Relaxed structures: Ba2CuO3

In Ba2CuO3, a fraction x of the Ba atoms was replaced by Sr. Every composition used one cell of 12 atoms with 4 of these sites, and the atoms and the lattice relaxed.

Ba2CuO3 (C2/m), relaxed in r2SCAN (VASP):
{"group": "C2/m", "cell": {"a": 5.601, "b": 13.068, "c": 3.797, "beta": 132.68}, "sites": [["Ba", "4g", 0, 0.3546, 0], ["Cu", "2a", 0, 0, 0], ["O", "2d", 0, 0.5, 0.5], ["O", "4g", 0, 0.1471, 0]]}

Ba2CuO3 (started in C2/m), relaxed in PBEsol (VASP) (doubtful: it relaxed to a cell whose proportions differ from the given one's by over 8%):
{"group": "Immm", "cell": {"a": 3.762, "b": 4.089, "c": 12.917}, "sites": [["Ba", "4i", 0, 0, 0.3543], ["Cu", "2a", 0, 0, 0], ["O", "2d", 0, 0.5, 0], ["O", "4i", 0, 0, 0.148]]}

BaSrCuO3 (C2/c), relaxed in PBEsol (VASP) (doubtful: it relaxed to a cell whose proportions differ from the given one's by over 8%):
{"group": "C2/c", "cell": {"a": 5.414, "b": 12.722, "c": 5.417, "beta": 95.71}, "sites": [["Ba", "4e", 0, 0.1008, 0.25], ["Cu", "4e", 0, 0.2537, 0.75], ["O", "4d", 0.25, 0.25, 0.5], ["O", "4e", 0, 0.1044, 0.75], ["O", "4e", 0, 0.4064, 0.75], ["Sr", "4e", 0, 0.3936, 0.25]]}

BaSr3Cu2O6 (C2), relaxed in r2SCAN (VASP):
{"group": "C2", "cell": {"a": 5.37, "b": 12.733, "c": 5.368, "beta": 95.9}, "sites": [["Ba", "2b", 0, 0.8516, 0.5], ["Cu", "2a", 0, 0.0018, 0], ["Cu", "2b", 0, 0.4983, 0.5], ["O", "2a", 0, 0.1553, 0], ["O", "2a", 0, 0.8481, 0], ["O", "2b", 0, 0.3451, 0.5], ["O", "2b", 0, 0.648, 0.5], ["O", "4c", 0.2407, 0.5028, 0.2404], ["Sr", "2a", 0, 0.3546, 0], ["Sr", "2a", 0, 0.6466, 0], ["Sr", "2b", 0, 0.145, 0.5]]}
